Relaxed structures: Hf2Zr6CN7

In Hf2Zr6CN7, one Zr atom in 12 (site 3 of 3) was replaced by Sc, Ti or Nb. All runs used one cell of 32 atoms, in which the atoms and the lattice relaxed.

Hf2Zr6CN7 (P-1), relaxed in r2SCAN:
{"group": "P-1", "cell": {"a": 3.24, "b": 7.251, "c": 8.591, "alpha": 85.14, "beta": 79.15, "gamma": 77.16}, "sites": [["C", "1g", 0, 0.5, 0.5], ["Hf", "2i", 0.1842, 0.1927, 0.4389], ["N", "1d", 0.5, 0, 0], ["N", "2i", 0.1261, 0.6267, 0.1215], ["N", "2i", 0.2495, 0.7557, 0.7455], ["N", "2i", 0.3708, 0.8792, 0.3795], ["Zr", "2i", 0.0604, 0.0643, 0.8144], ["Zr", "2i", 0.3108, 0.3133, 0.0647], ["Zr", "2i", 0.4371, 0.4392, 0.6867]]}

Hf2Zr6CN7 (P-1), relaxed in PBEsol:
{"group": "P-1", "cell": {"a": 3.218, "b": 7.198, "c": 8.532, "alpha": 85.14, "beta": 79.15, "gamma": 77.16}, "sites": [["C", "1g", 0, 0.5, 0.5], ["Hf", "2i", 0.185, 0.1915, 0.4385], ["N", "1d", 0.5, 0, 0], ["N", "2i", 0.1263, 0.6262, 0.1217], ["N", "2i", 0.2498, 0.7544, 0.7461], ["N", "2i", 0.3716, 0.8783, 0.3787], ["Zr", "2i", 0.0609, 0.0639, 0.814], ["Zr", "2i", 0.3113, 0.3127, 0.0645], ["Zr", "2i", 0.4371, 0.4386, 0.6873]]}

Hf2Zr6CN7 (P-1), relaxed in HSE06:
{"group": "P-1", "cell": {"a": 3.228, "b": 7.222, "c": 8.553, "alpha": 85.15, "beta": 79.15, "gamma": 77.16}, "sites": [["C", "1g", 0, 0.5, 0.5], ["Hf", "2i", 0.1845, 0.1925, 0.4386], ["N", "1d", 0.5, 0, 0], ["N", "2i", 0.126, 0.6267, 0.1218], ["N", "2i", 0.2491, 0.7555, 0.7465], ["N", "2i", 0.3714, 0.8789, 0.3783], ["Zr", "2i", 0.06, 0.0642, 0.815], ["Zr", "2i", 0.3109, 0.3135, 0.0645], ["Zr", "2i", 0.437, 0.4393, 0.6869]]}

Hf2Zr6CN7 (P-1), relaxed in HISS:
{"group": "P-1", "cell": {"a": 3.222, "b": 7.211, "c": 8.537, "alpha": 85.14, "beta": 79.15, "gamma": 77.16}, "sites": [["C", "1g", 0, 0.5, 0.5], ["Hf", "2i", 0.1842, 0.1929, 0.4388], ["N", "1d", 0.5, 0, 0], ["N", "2i", 0.126, 0.6267, 0.1218], ["N", "2i", 0.249, 0.7559, 0.7466], ["N", "2i", 0.3712, 0.8793, 0.3784], ["Zr", "2i", 0.06, 0.0642, 0.815], ["Zr", "2i", 0.3109, 0.3135, 0.0646], ["Zr", "2i", 0.4371, 0.4395, 0.6866]]}

Sc substituting for Zr (site 3 of 3) in Hf2Zr6CN7 (P-1), 1 in 12, relaxed in r2SCAN:
32
Lattice="-0.0033 -6.4758 0.0009 7.0585 -1.6153 -0.0015 0.3703 1.618 8.4162" pbc="T T T"
Zr 2.235 -4.856 0.54
Zr 2.247 -1.614 0.535
N 4.475 -4.856 1.02
N 4.471 -1.616 1.022
Zr 6.664 -4.854 1.577
Zr 6.669 -1.614 1.552
N 1.808 -3.237 2.138
N 1.814 0.001 2.139
Zr 4.069 -6.473 2.637
Zr 4.075 -3.237 2.636
N 6.344 -6.475 3.195
N 6.35 -3.233 3.199
Hf 1.517 -4.856 3.703
Hf 1.521 -1.62 3.684
C 3.712 -4.857 4.21
C 3.711 -1.617 4.211
Hf 5.909 -4.859 4.731
Hf 5.917 -1.614 4.725
N 1.082 -3.244 5.232
N 1.082 0.007 5.23
Zr 3.353 -3.239 5.787
Zr 3.34 0.002 5.782
N 5.621 -6.474 6.285
N 5.609 -3.236 6.274
Sc 0.746 -4.857 6.843
Zr 0.748 -1.621 6.86
N 2.932 -4.858 7.39
N 2.952 -1.616 7.39
Zr 5.205 -4.856 7.872
Zr 5.187 -1.616 7.865
N 0.378 -3.253 8.402
N 0.376 0.012 8.402

Sc substituting for Zr (site 3 of 3) in Hf2Zr6CN7 (P-1), 1 in 12, relaxed in PBEsol:
32
Lattice="-0.0036 -6.4319 0.0011 7.0059 -1.604 -0.0012 0.3679 1.6067 8.3583" pbc="T T T"
Zr 2.213 -4.823 0.535
Zr 2.221 -1.604 0.53
N 4.436 -4.823 1.016
N 4.434 -1.604 1.017
Zr 6.625 -1.604 1.546
Zr 6.62 -4.821 1.567
N 1.806 -3.216 2.119
N 1.811 0.002 2.12
Zr 4.043 -6.43 2.615
Zr 4.048 -3.215 2.613
N 6.288 -6.431 3.166
N 6.294 -3.211 3.17
Hf 1.496 -4.823 3.674
Hf 1.5 -1.609 3.656
C 3.684 -4.824 4.182
C 3.683 -1.605 4.182
Hf 5.874 -4.825 4.702
Hf 5.88 -1.603 4.696
N 1.079 -3.223 5.203
N 1.08 0.008 5.201
Zr 3.312 0.002 5.747
Zr 3.322 -3.216 5.751
N 5.571 -6.43 6.246
N 5.557 -3.215 6.237
Sc 0.74 -4.824 6.795
Zr 0.742 -1.609 6.806
N 2.916 -4.825 7.337
N 2.937 -1.606 7.338
Zr 5.169 -4.823 7.82
Zr 5.157 -1.605 7.814
N 0.374 -3.231 8.345
N 0.373 0.011 8.344

Sc substituting for Zr (site 3 of 3) in Hf2Zr6CN7 (P-1), 1 in 12, relaxed in HSE06:
32
Lattice="-0.0033 -6.4504 0 7.032 -1.609 -0.0018 0.3688 1.6128 8.3818" pbc="T T T"
Zr 2.231 -4.835 0.537
Zr 2.247 -1.608 0.531
N 4.461 -4.837 1.018
N 4.455 -1.609 1.021
Zr 6.641 -1.606 1.543
Zr 6.635 -4.835 1.569
N 1.798 -3.224 2.118
N 1.806 0.001 2.121
Zr 4.052 -6.447 2.624
Zr 4.059 -3.224 2.623
N 6.318 -6.449 3.171
N 6.324 -3.22 3.178
Hf 1.513 -4.837 3.685
Hf 1.515 -1.613 3.665
C 3.698 -4.837 4.192
C 3.696 -1.61 4.193
Hf 5.887 -4.839 4.711
Hf 5.895 -1.608 4.706
N 1.08 -3.231 5.22
N 1.081 0.008 5.217
Zr 3.344 -3.225 5.766
Zr 3.328 0.001 5.76
N 5.6 -6.448 6.268
N 5.588 -3.223 6.257
Sc 0.744 -4.837 6.816
Zr 0.746 -1.614 6.835
N 2.918 -4.838 7.357
N 2.939 -1.608 7.357
Zr 5.184 -4.835 7.841
Zr 5.161 -1.608 7.832
N 0.378 -3.24 8.367
N 0.376 0.013 8.367

Ti substituting for Zr (site 3 of 3) in Hf2Zr6CN7 (P-1), 1 in 12, relaxed in r2SCAN:
32
Lattice="-0.0032 -6.4575 -0.0006 7.0423 -1.6108 0.0025 0.3747 1.6153 8.3946" pbc="T T T"
Zr 2.203 -4.852 0.528
Zr 2.214 -1.603 0.525
N 4.447 -4.842 1.01
N 4.45 -1.613 1.015
Zr 6.664 -1.611 1.541
Zr 6.663 -4.841 1.556
N 1.82 -3.226 2.138
N 1.817 0 2.14
Zr 4.068 -6.454 2.632
Zr 4.07 -3.227 2.632
N 6.334 -6.452 3.183
N 6.337 -3.228 3.187
Hf 1.509 -4.841 3.709
Hf 1.518 -1.614 3.673
C 3.707 -4.841 4.202
C 3.709 -1.611 4.206
Hf 5.908 -4.85 4.729
Hf 5.915 -1.601 4.727
N 1.079 -3.25 5.239
N 1.085 0.023 5.24
Zr 3.331 -3.235 5.772
Zr 3.325 0.01 5.773
N 5.634 -6.456 6.27
N 5.595 -3.224 6.261
Zr 0.754 -1.614 6.828
Ti 0.741 -4.838 6.878
N 2.915 -4.839 7.366
N 2.96 -1.613 7.377
Zr 5.213 -4.851 7.846
Zr 5.207 -1.601 7.845
N 0.375 -3.255 8.357
N 0.383 0.03 8.355

Ti substituting for Zr (site 3 of 3) in Hf2Zr6CN7 (P-1), 1 in 12, relaxed in PBEsol:
32
Lattice="-0.0037 -6.4132 -0.0007 6.9898 -1.5993 0.0018 0.3712 1.6044 8.3365" pbc="T T T"
Zr 2.189 -4.817 0.525
Zr 2.196 -1.593 0.522
N 4.414 -4.809 1.006
N 4.417 -1.601 1.011
Zr 6.614 -4.807 1.546
Zr 6.616 -1.6 1.534
N 1.811 -3.203 2.119
N 1.81 0 2.121
Zr 4.039 -6.41 2.608
Zr 4.041 -3.205 2.608
N 6.279 -6.407 3.153
N 6.282 -3.206 3.157
Hf 1.491 -4.808 3.678
Hf 1.498 -1.603 3.651
C 3.679 -4.808 4.172
C 3.681 -1.6 4.176
Hf 5.87 -4.815 4.696
Hf 5.876 -1.591 4.694
N 1.076 -3.232 5.214
N 1.083 0.029 5.215
Zr 3.304 -3.212 5.738
Zr 3.302 0.01 5.738
N 5.592 -6.411 6.232
N 5.547 -3.202 6.221
Ti 0.739 -4.807 6.815
Zr 0.746 -1.603 6.78
N 2.886 -4.806 7.31
N 2.937 -1.601 7.323
Zr 5.166 -4.816 7.791
Zr 5.166 -1.591 7.792
N 0.37 -3.238 8.295
N 0.379 0.034 8.295

Ti substituting for Zr (site 3 of 3) in Hf2Zr6CN7 (P-1), 1 in 12, relaxed in HSE06:
32
Lattice="-0.0031 -6.4302 -0.0013 7.0163 -1.6041 0.0028 0.3738 1.6094 8.3573" pbc="T T T"
Zr 2.188 -4.833 0.52
Zr 2.205 -1.597 0.524
N 4.426 -4.821 1.006
N 4.431 -1.607 1.012
Zr 6.641 -4.824 1.538
Zr 6.639 -1.604 1.531
N 1.818 -3.213 2.12
N 1.812 0 2.122
Zr 4.054 -6.427 2.62
Zr 4.055 -3.213 2.619
N 6.308 -6.424 3.159
N 6.31 -3.215 3.163
Hf 1.504 -4.821 3.69
Hf 1.511 -1.608 3.652
C 3.694 -4.821 4.182
C 3.695 -1.604 4.187
Hf 5.886 -4.828 4.708
Hf 5.896 -1.594 4.709
N 1.078 -3.237 5.227
N 1.085 0.023 5.225
Zr 3.32 -3.221 5.746
Zr 3.312 0.011 5.749
N 5.611 -6.429 6.249
N 5.573 -3.209 6.242
Zr 0.752 -1.608 6.798
Ti 0.731 -4.808 6.864
N 2.909 -4.819 7.331
N 2.952 -1.604 7.343
Zr 5.203 -4.831 7.813
Zr 5.188 -1.593 7.811
N 0.375 -3.239 8.32
N 0.384 0.033 8.315

Nb substituting for Zr (site 3 of 3) in Hf2Zr6CN7 (P-1), 1 in 12, relaxed in r2SCAN:
32
Lattice="-0.0017 -6.4652 -0.0021 7.0617 -1.6144 0.0117 0.3866 1.6191 8.4041" pbc="T T T"
N 7.053 -6.426 0.027
N 0 -1.643 0
Zr 2.191 -4.87 0.516
Zr 2.222 -1.599 0.524
N 4.46 -4.848 1.008
N 4.461 -1.618 1.02
Zr 6.685 -1.613 1.546
Zr 6.683 -4.845 1.582
N 1.831 -3.232 2.136
N 1.823 0 2.146
Zr 4.082 -6.463 2.634
Zr 4.085 -3.229 2.64
N 6.358 -6.46 3.193
N 6.357 -3.234 3.193
Hf 1.525 -4.846 3.712
Hf 1.53 -1.617 3.675
C 3.721 -4.846 4.206
C 3.724 -1.612 4.215
Hf 5.916 -4.856 4.739
Hf 5.933 -1.604 4.734
N 1.085 -3.23 5.22
N 1.088 0.001 5.223
Zr 3.344 -3.24 5.78
Zr 3.321 0.013 5.778
N 5.607 -6.467 6.26
N 5.62 -3.227 6.273
Zr 0.773 -1.62 6.828
Nb 0.764 -4.832 6.903
N 3.026 -4.847 7.391
N 2.986 -1.613 7.392
Zr 5.27 -4.866 7.86
Zr 5.235 -1.598 7.861

Nb substituting for Zr (site 3 of 3) in Hf2Zr6CN7 (P-1), 1 in 12, relaxed in PBEsol:
32
Lattice="-0.0019 -6.4188 -0.0016 7.009 -1.6026 0.0083 0.3797 1.6068 8.3452" pbc="T T T"
Zr 2.184 -4.827 0.521
Zr 2.206 -1.593 0.524
N 4.424 -4.814 1.005
N 4.427 -1.605 1.014
Zr 6.633 -1.603 1.543
Zr 6.634 -4.811 1.562
N 1.822 -3.207 2.12
N 1.815 -0.001 2.125
Zr 4.054 -6.417 2.609
Zr 4.058 -3.207 2.613
N 6.303 -6.414 3.162
N 6.301 -3.21 3.163
Hf 1.505 -4.811 3.678
Hf 1.508 -1.605 3.655
C 3.692 -4.812 4.177
C 3.696 -1.601 4.183
Hf 5.881 -4.819 4.702
Hf 5.892 -1.594 4.701
N 1.082 -3.215 5.198
N 1.087 0.008 5.199
Zr 3.317 -3.214 5.744
Zr 3.303 0.011 5.742
N 5.57 -6.418 6.226
N 5.568 -3.205 6.231
Nb 0.759 -4.808 6.827
Zr 0.759 -1.604 6.785
N 2.974 -4.811 7.334
N 2.958 -1.602 7.334
Zr 5.205 -4.823 7.805
Zr 5.188 -1.591 7.806
N 7.381 -4.799 8.35
N 0.383 -0.005 8.337

Nb substituting for Zr (site 3 of 3) in Hf2Zr6CN7 (P-1), 1 in 12, relaxed in HSE06:
32
Lattice="-0.0016 -6.4399 -0.0022 7.0334 -1.6083 0.0114 0.3848 1.6129 8.3656" pbc="T T T"
N 7.024 -6.394 0.034
N 0 -1.639 0
Zr 2.177 -4.854 0.507
Zr 2.216 -1.592 0.521
N 4.442 -4.83 1.004
N 4.444 -1.612 1.017
Zr 6.658 -1.604 1.534
Zr 6.657 -4.825 1.57
N 1.824 -3.222 2.115
N 1.813 0 2.127
Zr 4.064 -6.438 2.621
Zr 4.067 -3.216 2.628
N 6.33 -6.434 3.168
N 6.33 -3.222 3.168
Hf 1.519 -4.827 3.693
Hf 1.524 -1.612 3.657
C 3.706 -4.827 4.186
C 3.709 -1.605 4.197
Hf 5.892 -4.838 4.719
Hf 5.912 -1.597 4.715
N 1.083 -3.215 5.204
N 1.088 -0.001 5.207
Zr 3.332 -3.228 5.753
Zr 3.307 0.014 5.753
N 5.577 -6.444 6.239
N 5.598 -3.213 6.254
Zr 0.77 -1.617 6.8
Nb 0.756 -4.807 6.882
N 3.02 -4.829 7.356
N 2.973 -1.607 7.356
Zr 5.256 -4.85 7.823
Zr 5.211 -1.591 7.825

Nb substituting for Zr (site 3 of 3) in Hf2Zr6CN7 (P-1), 1 in 12, relaxed in HISS:
32
Lattice="-0.0015 -6.4298 -0.0024 7.0198 -1.6058 0.0119 0.3847 1.6106 8.3501" pbc="T T T"
N 7.009 -6.369 0.045
N 7.018 -3.253 0.017
Zr 2.173 -4.851 0.501
Zr 2.211 -1.588 0.518
N 4.437 -4.822 1.001
N 4.437 -1.61 1.016
Zr 6.648 -1.601 1.526
Zr 6.643 -4.815 1.574
N 1.817 -3.218 2.107
N 1.807 0.001 2.123
Zr 4.055 -6.428 2.619
Zr 4.055 -3.21 2.627
N 6.32 -6.424 3.162
N 6.321 -3.216 3.162
Hf 1.525 -1.609 3.65
Hf 1.518 -4.819 3.689
C 3.7 -4.82 4.178
C 3.701 -1.602 4.19
Hf 5.878 -4.831 4.713
Hf 5.899 -1.595 4.704
N 1.078 -3.205 5.189
N 1.083 -0.007 5.192
Zr 3.326 -3.223 5.739
Zr 3.298 0.015 5.739
N 5.561 -6.436 6.225
N 5.591 -3.208 6.244
Zr 0.771 -1.616 6.785
Nb 0.756 -4.796 6.878
N 3.027 -4.822 7.344
N 2.968 -1.603 7.343
Zr 5.25 -4.847 7.806
Zr 5.203 -1.587 7.809
